Relaxed structures: LuNi2Si2

A uniaxial stress strained LuNi2Si2 along [100]. Positive strain is tensile. The atoms and the rest of the lattice relaxed, so that the only stress is the imposed one.

LuNi2Si2 (I4/mmm), relaxed in SOGGA (VASP):
{"group": "I4/mmm", "cell": {"a": 3.855, "c": 9.421}, "sites": [["Lu", "2a", 0, 0, 0], ["Ni", "4d", 0, 0.5, 0.25], ["Si", "4e", 0, 0, 0.3753]]}

LuNi2Si2 (I4/mmm), relaxed in r2SCAN+rVV10 (our DFT code):
{"group": "I4/mmm", "cell": {"a": 3.872, "c": 9.427}, "sites": [["Lu", "2a", 0, 0, 0], ["Ni", "4d", 0, 0.5, 0.25], ["Si", "4e", 0, 0, 0.3748]]}

LuNi2Si2 (I4/mmm), relaxed in HSE03+SOC (our DFT code):
{"group": "I4/mmm", "cell": {"a": 3.913, "c": 9.376}, "sites": [["Lu", "2a", 0, 0, 0], ["Ni", "4d", 0, 0.5, 0.25], ["Si", "4e", 0, 0, 0.373]]}

LuNi2Si2 (I4/mmm), relaxed in vdW-DF-cx (SIESTA):
{"group": "I4/mmm", "cell": {"a": 3.877, "c": 9.482}, "sites": [["Lu", "2a", 0, 0, 0], ["Ni", "4d", 0, 0.5, 0.25], ["Si", "4e", 0, 0, 0.3759]]}

LuNi2Si2 (I4/mmm), -2% uniaxial strain along [100], relaxed in r2SCAN (our DFT code):
{"group": "Immm", "cell": {"a": 3.807, "b": 3.893, "c": 9.528}, "sites": [["Lu", "2a", 0, 0, 0], ["Ni", "4j", 0, 0.5, 0.2518], ["Si", "4i", 0, 0, 0.3758]]}

LuNi2Si2 (I4/mmm), -2% uniaxial strain along [100], relaxed in PBEsol (our DFT code):
{"group": "Immm", "cell": {"a": 3.787, "b": 3.872, "c": 9.514}, "sites": [["Lu", "2a", 0, 0, 0], ["Ni", "4j", 0, 0.5, 0.2519], ["Si", "4i", 0, 0, 0.3763]]}

LuNi2Si2 (I4/mmm), -2% uniaxial strain along [100], relaxed in SOGGA (VASP):
{"group": "Immm", "cell": {"a": 3.778, "b": 3.862, "c": 9.509}, "sites": [["Lu", "2a", 0, 0, 0], ["Ni", "4j", 0, 0.5, 0.2519], ["Si", "4i", 0, 0, 0.3766]]}

LuNi2Si2 (I4/mmm), -2% uniaxial strain along [100], relaxed in HSE06 (our DFT code):
{"group": "Immm", "cell": {"a": 3.836, "b": 3.922, "c": 9.446}, "sites": [["Lu", "2a", 0, 0, 0], ["Ni", "4j", 0, 0.5, 0.2517], ["Si", "4i", 0, 0, 0.3739]]}

LuNi2Si2 (I4/mmm), -2% uniaxial strain along [100], relaxed in HSE03+SOC (our DFT code):
{"group": "Immm", "cell": {"a": 3.835, "b": 3.922, "c": 9.457}, "sites": [["Lu", "2a", 0, 0, 0], ["Ni", "4j", 0, 0.5, 0.2518], ["Si", "4i", 0, 0, 0.3741]]}

LuNi2Si2 (I4/mmm), -1% uniaxial strain along [100], relaxed in r2SCAN (our DFT code):
{"group": "Immm", "cell": {"a": 3.845, "b": 3.889, "c": 9.486}, "sites": [["Lu", "2a", 0, 0, 0], ["Ni", "4j", 0, 0.5, 0.2509], ["Si", "4i", 0, 0, 0.3752]]}

LuNi2Si2 (I4/mmm), -1% uniaxial strain along [100], relaxed in PBEsol (our DFT code):
{"group": "Immm", "cell": {"a": 3.826, "b": 3.869, "c": 9.468}, "sites": [["Lu", "2a", 0, 0, 0], ["Ni", "4j", 0, 0.5, 0.251], ["Si", "4i", 0, 0, 0.3757]]}

LuNi2Si2 (I4/mmm), -1% uniaxial strain along [100], relaxed in SOGGA (VASP):
{"group": "Immm", "cell": {"a": 3.816, "b": 3.858, "c": 9.463}, "sites": [["Lu", "2a", 0, 0, 0], ["Ni", "4j", 0, 0.5, 0.2509], ["Si", "4i", 0, 0, 0.3759]]}

LuNi2Si2 (I4/mmm), -1% uniaxial strain along [100], relaxed in HSE06 (our DFT code):
{"group": "Immm", "cell": {"a": 3.875, "b": 3.917, "c": 9.406}, "sites": [["Lu", "2a", 0, 0, 0], ["Ni", "4j", 0, 0.5, 0.2508], ["Si", "4i", 0, 0, 0.3733]]}

LuNi2Si2 (I4/mmm), -1% uniaxial strain along [100], relaxed in HSE03+SOC (our DFT code):
{"group": "Immm", "cell": {"a": 3.874, "b": 3.916, "c": 9.418}, "sites": [["Lu", "2a", 0, 0, 0], ["Ni", "4j", 0, 0.5, 0.2509], ["Si", "4i", 0, 0, 0.3736]]}

LuNi2Si2 (I4/mmm), +1% uniaxial strain along [100], relaxed in r2SCAN (our DFT code):
{"group": "Immm", "cell": {"a": 3.88, "b": 3.923, "c": 9.411}, "sites": [["Lu", "2a", 0, 0, 0], ["Ni", "4j", 0, 0.5, 0.2508], ["Si", "4i", 0, 0, 0.3741]]}

LuNi2Si2 (I4/mmm), +1% uniaxial strain along [100], relaxed in PBEsol (our DFT code):
{"group": "Immm", "cell": {"a": 3.861, "b": 3.903, "c": 9.389}, "sites": [["Lu", "2a", 0, 0, 0], ["Ni", "4j", 0, 0.5, 0.2509], ["Si", "4i", 0, 0, 0.3745]]}

LuNi2Si2 (I4/mmm), +1% uniaxial strain along [100], relaxed in SOGGA (VASP):
{"group": "Immm", "cell": {"a": 3.851, "b": 3.893, "c": 9.382}, "sites": [["Lu", "2a", 0, 0, 0], ["Ni", "4j", 0, 0.5, 0.2509], ["Si", "4i", 0, 0, 0.3747]]}

LuNi2Si2 (I4/mmm), +1% uniaxial strain along [100], relaxed in HSE06 (our DFT code):
{"group": "Immm", "cell": {"a": 3.912, "b": 3.954, "c": 9.322}, "sites": [["Lu", "2a", 0, 0, 0], ["Ni", "4j", 0, 0.5, 0.2508], ["Si", "4i", 0, 0, 0.3721]]}

LuNi2Si2 (I4/mmm), +1% uniaxial strain along [100], relaxed in HSE03+SOC (our DFT code):
{"group": "Immm", "cell": {"a": 3.911, "b": 3.952, "c": 9.335}, "sites": [["Lu", "2a", 0, 0, 0], ["Ni", "4j", 0, 0.5, 0.2508], ["Si", "4i", 0, 0, 0.3724]]}

LuNi2Si2 (I4/mmm), +2% uniaxial strain along [100], relaxed in r2SCAN (our DFT code):
{"group": "Immm", "cell": {"a": 3.877, "b": 3.962, "c": 9.374}, "sites": [["Lu", "2a", 0, 0, 0], ["Ni", "4j", 0, 0.5, 0.2517], ["Si", "4i", 0, 0, 0.3735]]}

LuNi2Si2 (I4/mmm), +2% uniaxial strain along [100], relaxed in PBEsol (our DFT code):
{"group": "Immm", "cell": {"a": 3.857, "b": 3.942, "c": 9.352}, "sites": [["Lu", "2a", 0, 0, 0], ["Ni", "4j", 0, 0.5, 0.2518], ["Si", "4i", 0, 0, 0.374]]}

LuNi2Si2 (I4/mmm), +2% uniaxial strain along [100], relaxed in SOGGA (VASP):
{"group": "Immm", "cell": {"a": 3.847, "b": 3.932, "c": 9.344}, "sites": [["Lu", "2a", 0, 0, 0], ["Ni", "4j", 0, 0.5, 0.2518], ["Si", "4i", 0, 0, 0.3741]]}

LuNi2Si2 (I4/mmm), +2% uniaxial strain along [100], relaxed in r2SCAN+rVV10 (our DFT code):
{"group": "Immm", "cell": {"a": 3.865, "b": 3.95, "c": 9.354}, "sites": [["Lu", "2a", 0, 0, 0], ["Ni", "4j", 0, 0.5, 0.2517], ["Si", "4i", 0, 0, 0.3737]]}

LuNi2Si2 (I4/mmm), +2% uniaxial strain along [100], relaxed in HSE06 (our DFT code):
{"group": "Immm", "cell": {"a": 3.91, "b": 3.993, "c": 9.284}, "sites": [["Lu", "2a", 0, 0, 0], ["Ni", "4j", 0, 0.5, 0.2516], ["Si", "4i", 0, 0, 0.3716]]}

LuNi2Si2 (I4/mmm), +2% uniaxial strain along [100], relaxed in HSE03+SOC (our DFT code):
{"group": "Immm", "cell": {"a": 3.909, "b": 3.991, "c": 9.297}, "sites": [["Lu", "2a", 0, 0, 0], ["Ni", "4j", 0, 0.5, 0.2516], ["Si", "4i", 0, 0, 0.3718]]}

LuNi2Si2 (I4/mmm), +2% uniaxial strain along [100], relaxed in vdW-DF-cx (SIESTA):
{"group": "Immm", "cell": {"a": 3.87, "b": 3.954, "c": 9.392}, "sites": [["Lu", "2a", 0, 0, 0], ["Ni", "4j", 0, 0.5, 0.252], ["Si", "4i", 0, 0, 0.3747]]}

LuNi2Si2 (I4/mmm), +2% uniaxial strain along [100], other dimensions held, relaxed in r2SCAN (our DFT code):
{"group": "Immm", "cell": {"a": 3.884, "b": 3.962, "c": 9.448}, "sites": [["Lu", "2a", 0, 0, 0], ["Ni", "4j", 0, 0.5, 0.2515], ["Si", "4i", 0, 0, 0.3737]]}

LuNi2Si2 (I4/mmm), +2% uniaxial strain along [100], other dimensions held, relaxed in PBEsol (our DFT code):
{"group": "Immm", "cell": {"a": 3.865, "b": 3.942, "c": 9.427}, "sites": [["Lu", "2a", 0, 0, 0], ["Ni", "4j", 0, 0.5, 0.2517], ["Si", "4i", 0, 0, 0.3741]]}

LuNi2Si2 (I4/mmm), +2% uniaxial strain along [100], other dimensions held, relaxed in SOGGA (VASP):
{"group": "Immm", "cell": {"a": 3.855, "b": 3.932, "c": 9.421}, "sites": [["Lu", "2a", 0, 0, 0], ["Ni", "4j", 0, 0.5, 0.2517], ["Si", "4i", 0, 0, 0.3743]]}

LuNi2Si2 (I4/mmm), +2% uniaxial strain along [100], other dimensions held, relaxed in HSE06 (our DFT code):
{"group": "Immm", "cell": {"a": 3.914, "b": 3.993, "c": 9.363}, "sites": [["Lu", "2a", 0, 0, 0], ["Ni", "4j", 0, 0.5, 0.2515], ["Si", "4i", 0, 0, 0.3718]]}

LuNi2Si2 (I4/mmm), +2% uniaxial strain along [100], other dimensions held, relaxed in HSE03+SOC (our DFT code):
{"group": "Immm", "cell": {"a": 3.913, "b": 3.991, "c": 9.376}, "sites": [["Lu", "2a", 0, 0, 0], ["Ni", "4j", 0, 0.5, 0.2515], ["Si", "4i", 0, 0, 0.372]]}
